Relaxed structures: Ga3As2Sb

One point defect at a time was put into Ga3As2Sb: Sb-on-As antisite (site 3 of 3); Sb vacancy; As-on-Sb antisite. The perfect cell has 24 atoms. Its lattice was held, and the atoms relaxed.

Ga3As2Sb (P-4m2), relaxed in SOGGA (VASP):
{"group": "P-4m2", "cell": {"a": 4.098, "c": 17.346}, "sites": [["As", "1b", 0.5, 0.5, 0], ["As", "1d", 0, 0, 0.5], ["As", "2f", 0.5, 0.5, 0.3416], ["Ga", "2g", 0, 0.5, 0.0794], ["Ga", "2g", 0, 0.5, 0.4209], ["Ga", "2g", 0, 0.5, 0.7376], ["Sb", "2e", 0, 0, 0.1709]]}

A neutral Sb-on-As antisite (site 3 of 3) in Ga3As2Sb (P-4m2), 24-atom cell, relaxed in r2SCAN (VASP):
{"group": "I-42m", "cell": {"a": 5.831, "c": 34.902}, "sites": [["As", "2a", 0, 0, 0], ["As", "4d", 0, 0.5, 0.25], ["As", "8h", 0, 0.5, 0.0812], ["Ga", "8i", 0.2394, 0.2394, 0.042], ["Ga", "8i", 0.2457, 0.2457, 0.3796], ["Ga", "8i", 0.2471, 0.2471, 0.2107], ["Sb", "2b", 0, 0, 0.5], ["Sb", "4e", 0, 0, 0.1646], ["Sb", "4e", 0, 0, 0.3334]]}

A neutral Sb-on-As antisite (site 3 of 3) in Ga3As2Sb (P-4m2), 24-atom cell, relaxed in PBEsol (VASP):
{"group": "I-42m", "cell": {"a": 5.822, "c": 34.848}, "sites": [["As", "2a", 0, 0, 0], ["As", "4d", 0, 0.5, 0.25], ["As", "8h", 0, 0.5, 0.0812], ["Ga", "8i", 0.2393, 0.2393, 0.042], ["Ga", "8i", 0.2455, 0.2455, 0.3796], ["Ga", "8i", 0.2469, 0.2469, 0.2108], ["Sb", "2b", 0, 0, 0.5], ["Sb", "4e", 0, 0, 0.1645], ["Sb", "4e", 0, 0, 0.3333]]}

A neutral Sb-on-As antisite (site 3 of 3) in Ga3As2Sb (P-4m2), 24-atom cell, relaxed in SOGGA (VASP):
{"group": "I-42m", "cell": {"a": 5.796, "c": 34.692}, "sites": [["As", "2a", 0, 0, 0], ["As", "4d", 0, 0.5, 0.25], ["As", "8h", 0, 0.5, 0.0812], ["Ga", "8i", 0.2391, 0.2391, 0.042], ["Ga", "8i", 0.2455, 0.2455, 0.3797], ["Ga", "8i", 0.2468, 0.2468, 0.2108], ["Sb", "2b", 0, 0, 0.5], ["Sb", "4e", 0, 0, 0.1645], ["Sb", "4e", 0, 0, 0.3333]]}

A neutral Sb vacancy in Ga3As2Sb (P-4m2), 24-atom cell, relaxed in r2SCAN (VASP):
23
Lattice="4.1229 -4.1229 0 -4.1229 -4.1229 0 0 4.1229 -17.4511" pbc="T T T"
As 1.919 -2.216 -17.261
As -2.204 -1.902 -17.261
Ga 1.589 0.002 -16.394
Ga -2.721 0.002 -15.348
Sb -0.12 0.002 -14.456
Ga 0.247 -2.232 -13.064
Ga 0.247 2.237 -13.064
As -1.846 -2.084 -11.626
As 2.276 -2.034 -11.626
Ga -1.887 0.002 -10.214
Ga 2.144 0.002 -10.181
As 0.115 -4.12 -8.805
As 0.102 0.002 -8.747
Ga 0.057 -6.161 -7.365
Ga 0.057 -2.08 -7.365
As -2.026 -2.068 -5.945
As 2.097 -2.05 -5.945
Ga 2.048 -4.12 -4.55
Ga -2.097 -4.12 -4.511
Sb -0.026 -4.12 -2.912
Sb -0.068 0.002 -2.879
Ga -0.124 -6.161 -1.261
Ga -0.124 -2.079 -1.261

A neutral Sb vacancy in Ga3As2Sb (P-4m2), 24-atom cell, relaxed in PBEsol (VASP):
23
Lattice="4.1169 -4.1169 0 -4.1169 -4.1169 0 0 4.1169 -17.424" pbc="T T T"
As 1.918 -2.24 -17.201
As -2.199 -1.872 -17.201
Ga 1.572 0.002 -16.38
Ga -2.758 0.002 -15.272
Sb -0.145 0.002 -14.441
Ga 0.259 -2.253 -13.078
Ga 0.259 2.258 -13.078
As -1.831 -2.085 -11.637
As 2.286 -2.027 -11.637
Ga -1.878 0.002 -10.227
Ga 2.133 0.002 -10.182
As 0.118 -4.114 -8.812
As 0.099 0.002 -8.741
Ga 0.057 -6.149 -7.36
Ga 0.057 -2.08 -7.36
As -2.022 -2.067 -5.932
As 2.095 -2.045 -5.932
Ga -2.095 -4.114 -4.488
Ga 2.055 -4.114 -4.537
Sb -0.017 -4.114 -2.896
Sb -0.07 0.002 -2.849
Ga -0.119 -6.144 -1.233
Ga -0.119 -2.085 -1.233

A neutral Sb vacancy in Ga3As2Sb (P-4m2), 24-atom cell, relaxed in SOGGA (VASP):
23
Lattice="4.0983 -4.0983 0 -4.0983 -4.0983 0 0 4.0983 -17.3458" pbc="T T T"
As 1.899 -2.252 -17.091
As -2.2 -1.842 -17.091
Ga 1.534 0.002 -16.323
Ga -2.787 0.002 -15.135
Sb -0.169 0.002 -14.378
Ga 0.282 -2.261 -13.054
Ga 0.282 2.266 -13.054
As -1.8 -2.081 -11.612
As 2.298 -2.012 -11.612
Ga -1.854 0.002 -10.208
Ga 2.124 0.002 -10.152
As 0.128 -4.096 -8.795
As 0.103 0.002 -8.709
Ga 0.061 -6.116 -7.334
Ga 0.061 -2.076 -7.334
As -2.009 -2.062 -5.906
As 2.089 -2.031 -5.906
Ga -2.09 -4.096 -4.454
Ga 2.049 -4.096 -4.519
Sb -0.012 -4.096 -2.872
Sb -0.08 0.002 -2.815
Ga -0.127 -6.112 -1.201
Ga -0.127 -2.08 -1.201

A neutral As-on-Sb antisite in Ga3As2Sb (P-4m2), 24-atom cell, relaxed in r2SCAN (VASP):
24
Lattice="4.1229 -4.1229 0 -4.1229 -4.1229 0 0 4.1229 -17.4511" pbc="T T T"
As -2.061 -2.061 -17.378
As 2.061 -2.061 -17.378
Ga -2.148 0 -15.97
Ga 2.148 0 -15.97
As 0 -4.123 -14.467
Sb 0 0 -14.471
Ga 0 -2.145 -12.967
Ga 0 2.145 -12.967
As -2.061 -2.061 -11.563
As 2.061 -2.061 -11.563
Ga -2.036 0 -10.162
Ga 2.036 0 -10.162
As 0 -4.123 -8.784
As 0 0 -8.741
Ga 0 -6.172 -7.363
Ga 0 -2.074 -7.363
As -2.061 -2.061 -5.961
As 2.061 -2.061 -5.961
Ga -2.079 -4.123 -4.558
Ga 2.079 -4.123 -4.558
Sb 0 -4.123 -2.973
Sb 0 0 -2.917
Ga 0 -6.152 -1.332
Ga 0 -2.093 -1.332

A neutral As-on-Sb antisite in Ga3As2Sb (P-4m2), 24-atom cell, relaxed in PBEsol (VASP):
24
Lattice="4.1169 -4.1169 0 -4.1169 -4.1169 0 0 4.1169 -17.424" pbc="T T T"
As -2.058 -2.058 -17.351
As 2.058 -2.058 -17.351
Ga -2.146 0 -15.947
Ga 2.146 0 -15.947
Sb 0 0 -14.45
As 0 -4.117 -14.446
Ga 0 -2.143 -12.948
Ga 0 2.143 -12.948
As -2.058 -2.058 -11.548
As 2.058 -2.058 -11.548
Ga -2.031 0 -10.148
Ga 2.031 0 -10.148
As 0 -4.117 -8.774
As 0 0 -8.724
Ga 0 -6.16 -7.351
Ga 0 -2.074 -7.351
As -2.058 -2.058 -5.949
As 2.058 -2.058 -5.949
Ga -2.079 -4.117 -4.55
Ga 2.079 -4.117 -4.55
Sb 0 -4.117 -2.97
Sb 0 0 -2.907
Ga 0 -6.142 -1.328
Ga 0 -2.091 -1.328

A neutral As-on-Sb antisite in Ga3As2Sb (P-4m2), 24-atom cell, relaxed in SOGGA (VASP):
24
Lattice="4.0983 -4.0983 0 -4.0983 -4.0983 0 0 4.0983 -17.3458" pbc="T T T"
As -2.049 -2.049 -17.273
As 2.049 -2.049 -17.273
Ga -2.138 0 -15.876
Ga 2.138 0 -15.876
As 0 -4.098 -14.38
Sb 0 0 -14.385
Ga 0 -2.134 -12.889
Ga 0 2.134 -12.889
As -2.049 -2.049 -11.495
As 2.049 -2.049 -11.495
Ga -2.022 0 -10.101
Ga 2.022 0 -10.101
As 0 -4.098 -8.735
As 0 0 -8.684
Ga 0 -6.132 -7.318
Ga 0 -2.065 -7.318
As -2.049 -2.049 -5.924
As 2.049 -2.049 -5.924
Ga -2.07 -4.098 -4.531
Ga 2.07 -4.098 -4.531
Sb 0 -4.098 -2.959
Sb 0 0 -2.894
Ga 0 -6.114 -1.322
Ga 0 -2.083 -1.322
